Relaxed structures from a DFT study of Mo on Cd's site in CdSe (P63mc)

They can include metastable forms and reference structures, such as a clean host or a free molecule. Learned potentials proposed many of the starting structures, and made any amorphous part.

A periodic cell (Cd23MoSe24, charge +4), relaxed in r2SCAN+rVV10:
48
Lattice="8.6326 0 -7.0431 -4.3163 7.476 -7.0431 4.3163 7.476 7.0431" pbc="T T T"
Cd 2.034 8.63 -10.527
Se 4.314 4.971 -7.948
Se 2.168 8.711 -7.937
Se 6.474 8.762 -7.936
Mo 8.62 2.487 -7.057
Cd 4.18 2.569 -6.971
Cd 2.174 6.228 -7
Cd 6.324 6.321 -7.025
Cd 4.309 9.977 -7.011
Cd 8.64 9.973 -6.993
Cd 0.145 10.068 -7.006
Cd 6.468 13.553 -7.023
Se 8.65 2.479 -4.706
Se 4.325 2.525 -4.357
Se 6.469 6.237 -4.435
Se 2.154 6.256 -4.362
Se 0.009 9.979 -4.418
Se 4.311 9.979 -4.395
Se 8.612 9.955 -4.356
Se 6.482 13.71 -4.429
Se -2.177 6.225 -4.347
Cd 0.021 4.96 -3.687
Cd 4.317 5.035 -3.534
Cd 8.598 5.122 -3.493
Cd -2.008 8.666 -3.482
Cd 2.174 8.744 -3.508
Cd 6.442 8.728 -3.517
Cd 0.046 12.44 -3.504
Cd 4.343 12.445 -3.505
Cd 8.604 12.44 -3.534
Se 4.309 4.997 -0.905
Se 8.603 4.98 -0.899
Se 2.123 8.709 -0.87
Se 6.497 8.685 -0.878
Se 0.005 12.464 -0.879
Se 4.342 12.484 -0.867
Se 1.912 1.388 -0.773
Se 0.005 4.705 -0.776
Se 11.015 8.864 -0.764
Cd 4.321 9.957 -0.059
Cd 6.463 6.224 0.047
Cd 2.296 6.303 0.09
Cd 2.166 13.536 0.086
Se 4.306 9.946 2.619
Se 2.178 6.185 2.698
Se 6.499 6.21 2.688
Cd 2.142 8.713 3.37
Cd 6.468 8.707 3.353

A periodic cell (Cd23MoSe24, charge +2, atomic moments summing to 1.7 μB), relaxed in r2SCAN+rVV10:
48
Lattice="8.6326 0 -7.0431 -4.3163 7.476 -7.0431 4.3163 7.476 7.0431" pbc="T T T"
Cd 2.122 8.686 -10.568
Se 4.294 4.98 -7.925
Se 2.154 8.731 -7.942
Se 6.465 8.725 -7.943
Mo 8.619 2.489 -7.054
Cd 4.272 2.534 -6.986
Cd 2.148 6.241 -7.022
Cd 6.407 6.247 -7.046
Cd 8.635 9.946 -7.018
Cd 4.312 9.975 -7.016
Cd 6.488 13.642 -7.039
Se 8.638 2.488 -4.596
Se 4.311 2.5 -4.352
Se 2.146 6.242 -4.377
Se 6.467 6.236 -4.423
Se 0.013 9.975 -4.412
Se 4.32 9.977 -4.387
Se 8.634 9.954 -4.373
Se 6.481 13.706 -4.416
Se -2.158 6.221 -4.35
Cd 0.017 4.954 -3.575
Cd 4.312 5.012 -3.532
Cd 8.613 5.042 -3.529
Cd -2.093 8.708 -3.526
Cd 2.17 8.731 -3.513
Cd 6.467 8.723 -3.517
Cd 0.027 12.449 -3.511
Cd 8.616 12.444 -3.522
Cd 4.328 12.462 -3.513
Se 4.322 4.994 -0.891
Se 8.631 4.986 -0.902
Se 2.141 8.686 -0.87
Se 6.51 8.706 -0.874
Se 0.005 12.44 -0.873
Se 4.303 12.49 -0.87
Se 1.999 1.33 -0.798
Se 0.007 4.806 -0.811
Se 10.924 8.81 -0.81
Cd 4.323 9.963 -0.062
Cd 4.36 2.54 0.009
Cd 6.476 6.228 0.029
Cd 2.224 6.237 0.059
Cd 2.137 13.642 0.06
Se 4.319 9.962 2.602
Se 2.171 6.222 2.69
Se 6.485 6.233 2.672
Cd 2.174 8.738 3.467
Cd 6.452 8.722 3.476

A periodic cell (Cd23MoSe24, atomic moments summing to 3.3 μB), relaxed in r2SCAN+rVV10:
48
Lattice="8.6326 0 -7.0431 -4.3163 7.476 -7.0431 4.3163 7.476 7.0431" pbc="T T T"
Cd 4.31 5.011 -10.559
Se 2.159 8.732 -7.968
Se 4.271 4.979 -7.912
Se 6.453 8.733 -7.9
Mo 8.593 2.453 -7.007
Cd 2.131 6.251 -7.028
Cd 6.403 6.251 -7.026
Cd -0.017 9.925 -7.047
Cd 4.294 9.988 -7.033
Se 4.329 2.477 -4.394
Se 8.775 2.567 -4.435
Se -2.146 6.231 -4.375
Se 2.134 6.229 -4.373
Se 6.47 6.226 -4.383
Se 0.049 9.969 -4.401
Se 4.327 9.985 -4.389
Se 8.61 10 -4.412
Se 6.497 13.759 -4.432
Cd 6.565 1.312 -3.583
Cd 2.17 1.235 -3.458
Cd -0.014 4.962 -3.473
Cd 4.307 4.977 -3.527
Cd 8.642 5.028 -3.469
Cd -2.085 8.719 -3.487
Cd 2.191 8.721 -3.488
Cd 6.478 8.721 -3.522
Cd 0.025 12.459 -3.525
Cd 4.35 12.491 -3.54
Se 10.834 8.789 -0.986
Se 4.271 4.949 -0.876
Se 6.487 8.697 -0.879
Se 4.333 12.43 -0.893
Se -0.003 12.456 -0.881
Se 2.078 1.199 -0.792
Se -0.118 4.888 -0.803
Se 8.629 5.017 -0.837
Se 2.146 8.67 -0.846
Cd 2.087 6.157 0.004
Cd 6.425 6.21 0.007
Cd 10.811 6.289 -0.042
Cd 4.326 9.938 -0.007
Cd -0.005 9.965 -0.012
Cd 8.639 9.957 -0.006
Cd 2.181 13.634 0.021
Se 2.172 6.219 2.644
Se 4.353 9.968 2.638
Se 6.489 6.242 2.651
Cd 2.148 8.734 3.406

A periodic cell (Cd23MoSe24, charge -2), relaxed in r2SCAN+rVV10:
48
Lattice="8.6326 0 -7.0431 -4.3163 7.476 -7.0431 4.3163 7.476 7.0431" pbc="T T T"
Cd 6.403 8.791 -10.605
Cd 4.319 4.992 -10.54
Se 6.453 8.731 -7.956
Se 4.305 4.969 -7.895
Se 2.161 8.727 -7.946
Cd 6.476 6.24 -7.056
Cd -0.009 9.944 -7.053
Cd 4.342 2.466 -7.02
Cd -2.153 6.216 -7.018
Cd 2.145 6.236 -7.045
Cd 4.312 9.986 -7.024
Cd 8.611 9.954 -7.03
Se 8.602 2.488 -4.683
Se 4.31 2.498 -4.369
Se 2.149 6.235 -4.392
Se 6.489 6.229 -4.401
Se -2.157 6.255 -4.365
Se 0 9.97 -4.401
Se 4.319 9.967 -4.379
Se 8.65 9.969 -4.377
Se 6.487 13.711 -4.398
Cd 6.514 1.275 -3.555
Cd 2.155 1.241 -3.49
Cd 8.633 4.902 -3.542
Cd -0.007 4.995 -3.482
Cd 4.326 5.005 -3.514
Cd 2.152 8.726 -3.504
Cd 6.485 8.715 -3.513
Cd 10.82 8.749 -3.465
Cd 0.004 12.458 -3.509
Cd 4.329 12.47 -3.517
Se 4.276 4.972 -0.863
Se 8.644 4.994 -0.89
Se 2.138 8.686 -0.86
Se 6.502 8.689 -0.866
Se 0.002 12.449 -0.863
Se 4.31 12.442 -0.873
Se 2.058 1.271 -0.83
Se -0.012 4.849 -0.821
Se 10.942 8.824 -0.804
Mo 0.044 2.496 -0.112
Cd 6.46 6.187 0.002
Cd 10.795 6.271 -0.014
Cd 4.323 9.937 -0.019
Cd 2.116 6.208 0.06
Se 4.335 9.986 2.631
Se 2.154 6.249 2.707
Se 6.479 6.23 2.653

A periodic cell (Cd23MoSe24, charge -1, atomic moments summing to 0.6 μB), relaxed in r2SCAN+rVV10:
48
Lattice="8.6326 0 -7.0431 -4.3163 7.476 -7.0431 4.3163 7.476 7.0431" pbc="T T T"
Cd 4.309 5 -10.561
Cd 6.424 8.762 -10.607
Se 6.459 8.733 -7.954
Se 4.287 4.975 -7.914
Se 2.16 8.732 -7.95
Cd 6.434 6.247 -7.058
Cd 4.341 2.477 -7.024
Cd -2.154 6.236 -7.021
Cd 2.139 6.249 -7.037
Cd -0.007 9.944 -7.046
Cd 4.31 9.978 -7.028
Cd 8.62 9.958 -7.038
Se 8.628 2.521 -4.646
Se 4.315 2.495 -4.372
Se -2.149 6.236 -4.371
Se 2.146 6.239 -4.387
Se 6.469 6.237 -4.409
Se 0.004 9.967 -4.394
Se 4.318 9.975 -4.386
Se 8.642 9.973 -4.385
Se 6.484 13.727 -4.418
Cd 6.526 1.286 -3.559
Cd 2.163 1.24 -3.492
Cd 0.001 4.983 -3.477
Cd 4.311 4.996 -3.515
Cd 8.623 4.961 -3.546
Cd 2.159 8.728 -3.499
Cd 6.478 8.725 -3.518
Cd 0.018 12.452 -3.512
Cd 4.337 12.478 -3.528
Se 4.287 4.971 -0.865
Se 8.637 4.99 -0.898
Se 2.149 8.694 -0.855
Se 6.504 8.699 -0.876
Se 0.01 12.453 -0.867
Se 4.305 12.463 -0.883
Se 2.038 1.301 -0.828
Se -0.023 4.871 -0.804
Se 10.927 8.812 -0.833
Mo 0.014 2.507 -0.089
Cd 6.457 6.203 -0.003
Cd 10.796 6.258 -0.03
Cd 4.332 9.956 -0.031
Cd 2.137 6.213 0.053
Se 6.483 6.232 2.647
Se 4.345 9.985 2.621
Se 2.167 6.253 2.702
Cd 2.189 8.764 3.536

A periodic cell (Cd23MoSe24, charge +1, atomic moments summing to 2.5 μB), relaxed in r2SCAN+rVV10:
48
Lattice="8.6326 0 -7.0431 -4.3163 7.476 -7.0431 4.3163 7.476 7.0431" pbc="T T T"
Se 2.155 8.728 -7.955
Se 6.438 8.778 -7.979
Se 4.292 4.979 -7.918
Cd 6.498 13.685 -7.062
Cd 4.332 2.512 -7.003
Cd 2.147 6.239 -7.025
Cd 6.365 6.325 -7.035
Cd 8.622 9.935 -7.021
Cd 4.295 9.997 -7.024
Se 8.627 2.533 -4.618
Se 4.313 2.501 -4.361
Se -2.154 6.219 -4.352
Se 2.132 6.238 -4.375
Se 6.452 6.254 -4.403
Se 8.647 9.95 -4.37
Se 0.004 9.965 -4.423
Se 4.316 9.973 -4.389
Se 6.488 13.712 -4.423
Cd 6.475 1.239 -3.553
Cd -2.161 8.736 -3.577
Cd 0.004 4.975 -3.48
Cd 4.305 5.011 -3.52
Cd 8.607 5.014 -3.545
Cd 2.159 8.729 -3.51
Cd 6.471 8.735 -3.498
Cd 0.018 12.441 -3.515
Cd 8.622 12.448 -3.519
Cd 4.334 12.466 -3.524
Se 4.284 4.971 -0.874
Se 8.635 5.004 -0.906
Se 2.15 8.692 -0.862
Se 6.525 8.702 -0.855
Se 0.003 12.421 -0.873
Se 4.342 12.432 -0.882
Se 2.082 1.146 -0.824
Se -0.093 4.959 -0.762
Se 10.948 8.807 -0.796
Mo 0.086 2.53 -0.087
Cd 4.311 2.48 -0.019
Cd 6.457 6.205 0.004
Cd 4.338 9.936 -0.022
Cd 2.166 6.231 0.062
Cd 2.176 13.566 0.055
Se 6.481 6.215 2.65
Se 4.341 9.98 2.643
Se 2.169 6.241 2.701
Cd 2.194 8.746 3.525
Cd 6.475 8.694 3.506

A periodic cell (Cd23MoSe24, charge +3, atomic moments summing to 0.9 μB), relaxed in r2SCAN+rVV10:
48
Lattice="8.6326 0 -7.0431 -4.3163 7.476 -7.0431 4.3163 7.476 7.0431" pbc="T T T"
Cd 2.098 8.662 -10.562
Se 4.3 4.975 -7.937
Se 2.152 8.726 -7.943
Se 6.464 8.735 -7.937
Cd 4.241 2.55 -6.971
Cd 2.157 6.24 -7.01
Cd 6.376 6.267 -7.031
Cd 4.307 9.979 -7.02
Cd 8.632 9.957 -7.003
Cd 6.476 13.602 -7.027
Se 8.639 2.475 -4.656
Se -2.161 6.216 -4.35
Se 2.152 6.246 -4.373
Se 6.467 6.235 -4.422
Se 0.012 9.979 -4.424
Se 4.314 9.975 -4.395
Se 8.628 9.95 -4.364
Se 6.477 13.698 -4.422
Se 4.318 2.508 -4.348
Cd 0.029 4.951 -3.619
Cd 4.315 5.019 -3.529
Cd 8.613 5.07 -3.524
Cd -2.041 8.684 -3.503
Cd 2.169 8.734 -3.516
Cd 6.456 8.727 -3.519
Cd 0.03 12.447 -3.505
Cd 8.613 12.442 -3.529
Cd 4.331 12.452 -3.506
Se 4.324 5.006 -0.897
Se 8.615 4.991 -0.905
Se 2.13 8.699 -0.879
Se 6.507 8.704 -0.877
Se 0.001 12.449 -0.875
Se 4.324 12.483 -0.869
Se 1.945 1.349 -0.761
Se -0.022 4.746 -0.801
Se 10.988 8.864 -0.796
Cd 4.322 9.961 -0.06
Mo -0.001 2.499 0.001
Cd 4.387 2.568 0.01
Cd 6.472 6.237 0.044
Cd 2.256 6.268 0.066
Cd 2.148 13.603 0.067
Se 4.312 9.951 2.609
Se 2.175 6.205 2.682
Se 6.487 6.223 2.687
Cd 2.164 8.723 3.443
Cd 6.458 8.722 3.419

A periodic cell (Cd23MoSe24, atomic moments summing to 3.3 μB), relaxed in r2SCAN+rVV10:
48
Lattice="8.6326 0 -7.0431 -4.3163 7.476 -7.0431 4.3163 7.476 7.0431" pbc="T T T"
Cd 6.392 8.781 -10.648
Se 6.423 8.748 -7.989
Se 4.322 4.965 -7.904
Se 2.128 8.708 -7.94
Mo 8.481 2.547 -7.149
Cd 6.474 6.26 -7.072
Cd 4.272 2.484 -6.995
Cd 2.16 6.222 -7.044
Cd -2.197 6.274 -7.025
Cd 4.272 9.942 -7.019
Cd 8.584 9.945 -7.027
Cd 6.411 13.564 -7.023
Se 8.523 2.524 -4.594
Se 4.287 2.517 -4.359
Se -2.172 6.246 -4.368
Se 2.147 6.249 -4.393
Se 6.454 6.268 -4.423
Se 8.628 9.947 -4.371
Se -0.031 9.98 -4.423
Se 4.298 9.98 -4.38
Se 6.459 13.682 -4.382
Cd 8.598 4.985 -3.572
Cd 2.149 1.247 -3.49
Cd 6.448 1.237 -3.539
Cd 0.001 5.021 -3.476
Cd 4.315 5.021 -3.512
Cd 2.126 8.741 -3.522
Cd 6.452 8.735 -3.482
Cd 8.625 12.446 -3.509
Cd -0.006 12.454 -3.503
Cd 4.3 12.463 -3.475
Cd 10.779 8.722 -3.43
Se 8.565 4.932 -0.923
Se 4.313 4.994 -0.868
Se 2.139 8.768 -0.875
Se -0.008 12.441 -0.855
Se 2.048 1.309 -0.841
Se 0.067 5.026 -0.797
Se 10.739 8.628 -0.756
Se 6.429 8.727 -0.84
Se 4.285 12.487 -0.836
Cd 4.28 2.487 -0.035
Cd 6.467 6.229 0.027
Cd 2.225 6.311 0.046
Cd 4.284 10 0.047
Se 2.153 6.247 2.688
Se 6.466 6.237 2.671
Se 4.288 9.989 2.704

A periodic cell (Cd47MoSe48, charge +2, atomic moments summing to 1.7 μB), relaxed in r2SCAN+rVV10:
96
Lattice="0 0 14.0861 12.9489 7.476 0 0 14.9521 0" pbc="T T T"
Cd 4.36 2.542 0.03
Cd 2.224 6.237 0.046
Cd 6.485 6.236 0.022
Cd 4.311 9.965 0.008
Cd 8.59 10.017 0.048
Cd 6.461 13.705 0.025
Cd 10.716 13.714 0.028
Cd 8.628 17.439 0
Cd 12.943 17.428 0.024
Cd 10.811 21.115 0.03
Cd 2.128 13.636 0.05
Se 0.001 2.491 2.43
Se 4.316 9.967 2.647
Se 10.772 13.703 2.65
Se 8.633 17.442 2.639
Se 4.323 2.506 2.652
Se 2.17 6.223 2.664
Se 6.478 6.232 2.657
Se 0 9.961 2.658
Se 8.63 9.981 2.665
Se 2.147 13.696 2.667
Se 6.468 13.707 2.659
Se 10.801 21.168 2.651
Cd 2.161 8.734 3.547
Cd 6.46 8.716 3.547
Cd 10.739 8.683 3.517
Cd 4.326 12.447 3.55
Cd 12.939 12.524 3.515
Cd 2.218 16.171 3.518
Cd 6.488 16.194 3.543
Cd 10.786 16.209 3.542
Cd 8.623 19.924 3.541
Cd 4.336 4.992 3.562
Cd 8.613 12.473 3.563
Cd 12.945 19.911 3.563
Se 2.149 1.251 6.142
Se 10.801 8.724 6.141
Se 12.947 12.445 6.139
Se 4.316 4.979 6.196
Se 2.16 8.713 6.184
Se 6.477 8.725 6.184
Se 4.309 12.458 6.186
Se 8.634 12.459 6.197
Se 6.467 16.201 6.179
Se 10.789 16.187 6.179
Se 8.639 19.936 6.179
Se 12.947 19.935 6.197
Cd 0.001 2.49 7.011
Cd 2.155 6.224 7.043
Cd 6.482 6.231 7.045
Cd -0.001 9.958 7.045
Cd 8.637 9.964 7.044
Cd 2.157 13.709 7.046
Cd 6.468 13.708 7.046
Cd 8.633 17.441 7.043
Cd 10.79 6.232 7.05
Cd 4.315 9.965 7.058
Cd 10.796 13.701 7.051
Cd 4.314 17.44 7.052
Se 0.002 2.487 9.666
Se 2.15 6.225 9.705
Se 6.479 6.231 9.689
Se 10.789 6.238 9.711
Se 0.002 9.959 9.689
Se 4.316 9.965 9.706
Se 8.639 9.957 9.706
Se 2.161 13.711 9.707
Se 6.469 13.705 9.69
Se 10.804 13.696 9.711
Se 4.306 17.433 9.712
Se 8.633 17.44 9.691
Cd 2.146 1.243 10.515
Cd 0.007 4.967 10.513
Cd 4.326 4.987 10.532
Cd 10.798 8.728 10.51
Cd 0 12.443 10.532
Cd 8.622 12.462 10.529
Cd 10.79 16.202 10.549
Cd 2.157 8.725 10.565
Cd 6.467 8.715 10.563
Cd 4.322 12.453 10.563
Cd 6.481 16.191 10.554
Cd 8.625 19.927 10.551
Se 4.323 4.989 13.185
Se 8.644 5.001 13.205
Se 2.142 8.695 13.215
Se 6.499 8.727 13.215
Se -0.001 12.444 13.184
Se 4.295 12.479 13.215
Se 8.616 12.459 13.182
Se 6.447 16.191 13.207
Se 10.797 16.171 13.204
Se 2.003 1.325 13.285
Se 10.948 8.813 13.28
Se 12.944 12.279 13.284
Mo 0.003 2.49 14.07

A periodic cell (Cd47MoSe48, atomic moments summing to 3.3 μB), relaxed in r2SCAN+rVV10:
96
Lattice="0 0 14.0861 12.9489 7.476 0 0 14.9521 0" pbc="T T T"
Cd 2.078 6.172 0.013
Cd 4.324 9.909 0.003
Mo 12.907 9.936 0.043
Cd 2.18 13.604 0.022
Cd 6.456 13.703 0.013
Cd 10.71 13.764 0.026
Cd 4.245 17.396 0.009
Cd 12.942 17.427 0.013
Cd 8.601 17.475 0.002
Se 0.172 2.591 2.604
Se 6.476 6.232 2.635
Se 10.823 6.289 2.603
Se 4.353 9.972 2.649
Se 8.695 9.969 2.607
Se 8.657 17.474 2.648
Se 2.188 6.26 2.658
Se 0.017 9.973 2.659
Se 2.179 13.704 2.666
Se 6.484 13.718 2.658
Se 10.794 13.724 2.668
Se 4.363 17.455 2.654
Cd 10.92 8.799 3.445
Cd 4.325 4.988 3.547
Cd 8.665 5.031 3.488
Cd 2.188 8.746 3.54
Cd 6.527 8.727 3.491
Cd -0.001 12.474 3.507
Cd 4.334 12.457 3.539
Cd 8.638 12.454 3.511
Cd 6.514 16.212 3.539
Cd 10.8 16.216 3.54
Cd 0.025 5.059 3.565
Cd 2.241 16.188 3.562
Se 8.638 4.997 6.137
Se 6.486 8.72 6.139
Se 10.828 8.745 6.106
Se 0.002 4.999 6.2
Se 4.312 4.981 6.194
Se 2.168 8.715 6.186
Se 0.013 12.459 6.154
Se 4.326 12.455 6.184
Se 8.637 12.472 6.156
Se 2.177 16.193 6.198
Se 6.479 16.209 6.184
Se 10.794 16.204 6.185
Cd 6.482 6.233 7.033
Cd 10.801 6.248 6.986
Cd 0.009 9.972 7.049
Cd 4.333 9.958 7.047
Cd 8.651 9.968 6.986
Cd 6.482 13.711 7.048
Cd 8.639 17.464 7.043
Cd 0.021 2.501 7.051
Cd 2.162 6.231 7.09
Cd 2.165 13.698 7.059
Cd 10.786 13.713 7.065
Cd 4.325 17.445 7.088
Se 8.602 9.982 9.635
Se 10.788 21.149 9.635
Se 0.012 2.491 9.693
Se 2.124 6.205 9.738
Se 6.456 6.218 9.681
Se 4.31 9.948 9.692
Se 0.002 9.959 9.693
Se 2.162 13.703 9.705
Se 6.466 13.71 9.692
Se 10.79 13.704 9.709
Se 4.286 17.425 9.736
Se 8.618 17.446 9.689
Cd 10.761 8.706 10.423
Cd 4.304 4.976 10.585
Cd 8.624 4.989 10.56
Cd 2.152 8.709 10.584
Cd 6.476 8.71 10.56
Cd 4.319 12.443 10.562
Cd 12.915 12.432 10.642
Cd 0 12.455 10.56
Cd 8.624 12.462 10.558
Cd 2.13 16.176 10.643
Cd 6.469 16.198 10.581
Cd 10.781 16.204 10.562
Se 10.859 8.766 13.071
Se 4.263 4.949 13.231
Se 8.632 5.016 13.206
Se 2.144 8.677 13.231
Se 6.502 8.7 13.205
Se 4.337 12.403 13.207
Se 8.606 12.458 13.203
Se 6.444 16.2 13.227
Se 10.76 16.232 13.208
Se 12.94 19.913 13.204
Se 12.821 12.392 13.307
Se 2.049 16.118 13.308
Cd 10.809 6.286 14.034
Cd 8.684 9.955 14.04
Cd 6.435 6.204 14.075

A periodic cell (Cd47MoSe48, charge +1, atomic moments summing to 2.5 μB), relaxed in r2SCAN+rVV10:
96
Lattice="0 0 14.0861 12.9489 7.476 0 0 14.9521 0" pbc="T T T"
Cd 2.156 6.229 0.014
Cd 6.441 6.203 0.015
Cd 4.371 9.91 0
Cd 8.689 10.001 0.017
Cd 2.174 13.511 0.046
Cd 6.461 13.7 0.016
Cd 4.29 17.422 0.012
Cd 12.937 17.417 0.017
Cd 8.595 17.507 0
Cd 10.85 21.181 0.02
Cd 10.636 13.815 0.059
Se 0.027 2.515 2.37
Se 4.31 2.495 2.647
Se 2.163 6.227 2.649
Se 4.327 9.957 2.645
Se 8.623 17.458 2.647
Se 6.461 6.225 2.656
Se 8.646 9.976 2.65
Se 2.149 13.674 2.668
Se 6.466 13.707 2.656
Se 10.76 13.717 2.677
Se 12.946 17.432 2.657
Se 10.803 21.187 2.651
Cd 8.626 4.996 3.532
Cd 2.164 8.724 3.537
Cd 6.483 8.716 3.534
Cd 10.815 8.736 3.465
Cd 4.324 12.443 3.546
Cd 12.94 12.467 3.466
Cd 2.151 16.186 3.462
Cd 6.472 16.2 3.533
Cd 4.313 4.979 3.557
Cd 8.609 12.459 3.564
Cd 10.776 16.22 3.55
Cd 12.937 19.913 3.56
Se 2.131 1.259 6.111
Se 10.836 8.744 6.116
Se 12.946 12.43 6.116
Se 4.307 4.974 6.198
Se 8.644 4.999 6.176
Se 2.165 8.708 6.179
Se 6.496 8.723 6.179
Se 4.315 12.449 6.187
Se 8.63 12.446 6.201
Se 6.463 16.205 6.177
Se 10.784 16.197 6.189
Se 12.937 19.934 6.198
Cd 2.133 6.213 7.049
Cd 6.474 6.229 7.044
Cd 0.007 9.956 7.045
Cd 2.157 13.724 7.015
Cd 6.47 13.712 7.044
Cd 10.806 13.693 7.029
Cd 8.623 17.456 7.042
Cd 0.012 2.499 7.088
Cd 10.791 6.266 7.054
Cd 8.668 9.945 7.056
Cd 4.327 9.952 7.055
Cd 4.29 17.425 7.056
Se 0.034 2.51 9.74
Se 2.137 6.222 9.708
Se 6.466 6.222 9.693
Se 10.789 6.253 9.711
Se 4.329 9.946 9.7
Se 8.662 9.943 9.715
Se 0.004 9.951 9.691
Se 2.163 13.704 9.677
Se 6.469 13.707 9.69
Se 10.792 13.707 9.685
Se 4.298 17.42 9.714
Se 8.621 17.454 9.691
Cd 4.308 4.975 10.545
Cd 0.004 12.448 10.522
Cd 4.316 12.445 10.543
Cd 8.627 12.455 10.527
Cd 10.779 16.205 10.546
Cd 8.626 4.987 10.569
Cd 2.163 8.72 10.574
Cd 6.485 8.707 10.577
Cd 10.826 8.731 10.59
Cd 12.93 12.486 10.602
Cd 2.168 16.162 10.606
Cd 6.478 16.194 10.571
Se 4.279 4.953 13.199
Se 8.653 5.054 13.217
Se 2.163 8.707 13.223
Se 6.559 8.697 13.224
Se 4.347 12.405 13.193
Se 8.612 12.46 13.181
Se 6.449 16.199 13.221
Se 10.75 16.248 13.196
Se 12.943 19.896 13.176
Se 10.991 8.814 13.295
Se 12.822 12.482 13.303
Se 2.076 16.074 13.304
Mo 0.119 2.577 13.949

A periodic cell (Cd47MoSe48, atomic moments summing to 3.3 μB), relaxed in r2SCAN+rVV10:
96
Lattice="0 0 14.0861 12.9489 7.476 0 0 14.9521 0" pbc="T T T"
Cd 2.283 6.309 0.032
Cd 8.697 9.925 0.007
Cd 10.826 13.688 0.02
Cd 10.783 21.035 0.032
Se 12.812 10.062 2.518
Se 4.258 2.486 2.598
Se 6.465 6.238 2.642
Se 4.297 9.989 2.64
Se 8.595 9.974 2.649
Se 2.129 13.749 2.601
Se 6.475 13.699 2.625
Se 8.597 17.449 2.638
Se 12.933 17.443 2.64
Se 2.157 6.243 2.667
Se 10.779 6.227 2.665
Se 10.758 13.733 2.659
Cd 2.033 1.31 3.425
Cd 4.315 4.97 3.503
Cd 8.615 4.983 3.53
Cd 2.149 8.737 3.53
Cd 6.44 8.727 3.534
Cd 10.749 8.732 3.52
Cd 0.003 12.461 3.508
Cd 4.289 12.495 3.489
Cd 8.621 12.457 3.549
Cd 12.92 12.504 3.537
Cd 6.424 16.193 3.481
Cd 10.762 16.223 3.529
Se 2.111 1.27 6.09
Se 4.319 4.985 6.148
Se 4.312 12.469 6.136
Se 6.457 16.19 6.13
Se 8.624 4.981 6.173
Se 2.159 8.728 6.173
Se 6.474 8.729 6.178
Se 10.79 8.72 6.163
Se 8.639 12.451 6.195
Se 12.945 12.461 6.176
Se 10.782 16.19 6.175
Se 12.942 19.928 6.151
Cd 4.289 2.48 6.985
Cd 2.161 6.228 7.026
Cd 6.468 6.232 7.044
Cd 10.789 6.228 7.035
Cd 4.316 9.984 7.042
Cd 2.152 13.731 6.976
Cd 6.471 13.705 7.029
Cd 8.612 17.433 7.022
Cd 12.943 17.443 7.04
Cd 8.642 9.954 7.071
Cd 12.931 9.975 7.079
Cd 10.797 13.704 7.079
Se 2.163 13.679 9.628
Se 4.337 17.449 9.634
Se 0.006 2.488 9.715
Se 2.16 6.224 9.678
Se 6.484 6.234 9.688
Se 8.669 9.943 9.722
Se 0 9.952 9.685
Se 4.334 9.969 9.686
Se 6.49 13.696 9.677
Se 10.828 13.681 9.727
Se 8.636 17.424 9.672
Se 10.793 21.171 9.682
Cd 4.321 4.985 10.539
Cd 2.171 8.717 10.541
Cd 0.005 12.448 10.541
Cd 2.204 16.165 10.488
Cd 8.634 19.916 10.545
Cd 0.04 4.968 10.638
Cd 6.484 8.722 10.578
Cd 10.819 8.688 10.62
Cd 4.319 12.465 10.555
Cd 8.643 12.45 10.561
Cd 6.473 16.191 10.552
Cd 10.789 16.186 10.565
Se 2.025 1.303 13.119
Se 4.344 4.97 13.187
Se 6.498 8.728 13.222
Se 2.188 8.763 13.189
Se 0.019 12.425 13.187
Se 8.682 12.422 13.212
Se 4.311 12.498 13.199
Se 6.42 16.174 13.197
Se 10.776 16.179 13.214
Se 8.61 19.885 13.192
Se 0.119 5.01 13.306
Se 10.858 8.598 13.289
Cd 4.226 2.466 14.032
Mo 12.862 10.031 14.022
Cd 2.137 13.765 14.032
Cd 6.49 6.228 14.084
Cd -0.001 9.94 14.08
Cd 4.341 10.007 14.081
Cd 6.514 13.678 14.064
Cd 8.589 17.397 14.078

A periodic cell (Cd23MoSe24, charge +3, net moment 1 μB), relaxed in HSE06:
48
Lattice="8.6326 0 -7.0431 -4.3163 7.476 -7.0431 4.3163 7.476 7.0431" pbc="T T T"
Cd 2.095 8.653 -10.563
Se 4.299 4.975 -7.933
Se 2.151 8.724 -7.95
Se 6.459 8.731 -7.937
Mo 8.624 2.489 -7.047
Cd 4.223 2.559 -6.962
Cd 2.153 6.238 -7.016
Cd 6.36 6.274 -7.023
Cd 4.303 9.977 -7.018
Cd 8.626 9.953 -7.004
Cd 6.475 13.579 -7.02
Se 8.647 2.483 -4.667
Se 2.155 6.249 -4.376
Se 6.468 6.237 -4.42
Se 0.013 9.982 -4.425
Se 4.319 9.976 -4.393
Se 8.633 9.951 -4.364
Se 6.481 13.698 -4.419
Se 4.322 2.511 -4.341
Se -2.16 6.216 -4.347
Cd 0.034 4.953 -3.635
Cd 4.316 5.025 -3.527
Cd 8.615 5.091 -3.521
Cd -2.02 8.675 -3.496
Cd 2.174 8.737 -3.517
Cd 6.46 8.728 -3.516
Cd 0.034 12.448 -3.508
Cd 8.613 12.438 -3.526
Cd 4.332 12.45 -3.504
Se 4.319 5.004 -0.893
Se 8.616 4.988 -0.907
Se 2.123 8.698 -0.876
Se 6.507 8.704 -0.872
Se -0.003 12.445 -0.876
Se 4.313 12.486 -0.864
Se -0.034 4.731 -0.795
Se 10.986 8.871 -0.802
Se 1.936 1.349 -0.748
Cd 4.319 9.959 -0.067
Cd 4.4 2.572 0.012
Cd 6.472 6.237 0.041
Cd 2.269 6.278 0.071
Cd 2.14 13.585 0.074
Se 4.317 9.957 2.604
Se 2.178 6.212 2.684
Se 6.492 6.227 2.685
Cd 2.172 8.729 3.424
Cd 6.46 8.722 3.401
